Computed properties of Fe6Al2BiSb (R3m)

Fe6Al2BiSb was derived from Fe3AlBi (R3m; itself made from Fe3Sn2 by substitution) by replacing 50% of the Bi by Sb in an ordered pattern.

VASP relaxed the cell in PBE, with PBE PAW potentials (Al, Fe, Sb, Bi_d), a 450 eV cutoff, Gaussian smearing of 0.1 eV. That geometry also served for r2SCAN+rVV10 (VASP) and all-electron LDA (FLEUR). A copy was also relaxed with the machine-learned potential PET-OMat-S.

Computing times, on virtual CPUs of a shared server
Method | k-points | One run
PBE (VASP) | 8×8×8 | not given
LDA (FLEUR) | 8×8×8 | 31 min on 8 CPUs
r2SCAN+rVV10 (VASP) | 8×8×8 | not given
PET-OMat-S | n/a | under 1 s on 1 CPU
One run is the wall time to compute the 10-atom cell from scratch, at fixed geometry with those k-points, plus any analysis of its bands, orbitals and charges, which differs between methods.

The density of states is a broadened average over interpolated bands, and can be 20% or more from the value at the Fermi level itself. The spins were started parallel, and another order may lie lower.

Trigonal, R3m (No. 160, hexagonal axes), with a = 5.216 Å, c = 19.645 Å
Al 3a (0, 0, 0.8906), 3a (0, 0, 0.6669)
Fe 9b (0.5016, 0.0032, 0.1141), 9b (0.1777, 0.3555, 0.2204)
Sb 3a (0, 0, 0.1089)
Bi 3a (0, 0, 0.3303)

At 0 K, PET-OMat-S finds no imaginary vibration in a supercell of 80 atoms. Its PBE energy of mixing from Fe3AlBi and Fe3AlSb in the R3m structure is −4 meV/atom.

Property | Method and value
Formation energy (eV/atom) | PBE gives −0.010, PET-OMat-S gives 0.023
Spin moment per atom (μB) | PBE gives 1.20, r2SCAN+rVV10 gives 1.42, LDA gives 1.07
Volume per atom (Å³) | PBE gives 15.43, PET-OMat-S gives 15.38
Bulk modulus (GPa) | PET-OMat-S gives 89
Density of states within 0.4 eV of E_F (states/eV per atom) | PBE gives 0.71, r2SCAN+rVV10 gives 0.55, LDA gives 0.90

It has no band gap in PBE, and the states at the Fermi level are mainly Fe d.